Crystal record: Mg3La3Zn2Al (P-62m)

This crystal was derived from Mg3Y3Zn2Al (P-62m) by replacing Y by La.

Method
Structure relaxed by r2SCAN in our DFT code. Relaxed separately: the hybrid HSE06 (our DFT code).

Computing times, on virtual CPUs of a shared AMD EPYC server
Method | k-points | One run
r2SCAN (our DFT code) | 5×5×8 | 67 s on 1 CPU
MS0 (VASP) | 5×5×8 | not given
HSE06 (our DFT code) | 5×5×8 | 62 s on 6 CPUs
HSEsol (our DFT code) | 5×5×8 | 57 s on 6 CPUs
One run is the wall time to compute the 9-atom cell from scratch, at fixed geometry with those k-points, plus any analysis of its bands, orbitals and charges, which differs between methods.

The resistivity is only the part that phonons cause in a perfect, ordered crystal, by the Boltzmann equation with harmonic phonons and no thermal expansion. In tests, half of 74 compounds measured 1.1 to 2 times r2SCAN's value, or 1.2 to 2.1 times PBEsol's, in part from their defects. A quarter measured more, carbides often several times as much, and a few about a third less than was computed. With a mean free path under about 3 nm a real metal's resistivity begins to saturate. That is left out, and may be why PBEsol puts titanium's and vanadium's about 25% high. Vanadium's is 60% high in r2SCAN, which makes its coupling too strong. The mean over directions is the inverse of the mean conductivity, and is near a polycrystal's value. HSE06 tends to make a metal's bands too wide and its moments too large, so a GGA is often nearer to measurement.

Structure
The crystal is hexagonal (P-62m). Its primitive cell in POSCAR format:
Mg3La3Zn2Al
1.0
7.5354 0 0
-3.7677 6.5258 0
0 0 4.7072
Mg Al Zn La
3 1 2 3
Direct
0 0.2385 0.5
0.2385 0 0.5
0.7615 0.7615 0.5
0 0 0
0.6667 0.3333 0.5
0.3333 0.6667 0.5
0 0.5684 0
0.5684 0 0
0.4316 0.4316 0

Properties
Formation energy (eV/atom): r2SCAN gives −0.289, HSE06 gives −0.305
Volume per atom (Å³): r2SCAN gives 25.72, HSE06 gives 26.06
Resistivity from phonons at 300 K (mean over directions), in μΩ cm: r2SCAN gives 124.4
Bulk modulus (GPa): HSE06 gives 46

It has no band gap in r2SCAN. It has none in HSE06 or HSEsol either. LDA in the program GPAW has no result, as it didn't converge within the allowed steps. The machine-learned potential MACE-MPA-0 has no result, as it relaxes the parent to another structure.

Stability
At 0 K, r2SCAN finds no imaginary vibration in a supercell of 108 atoms.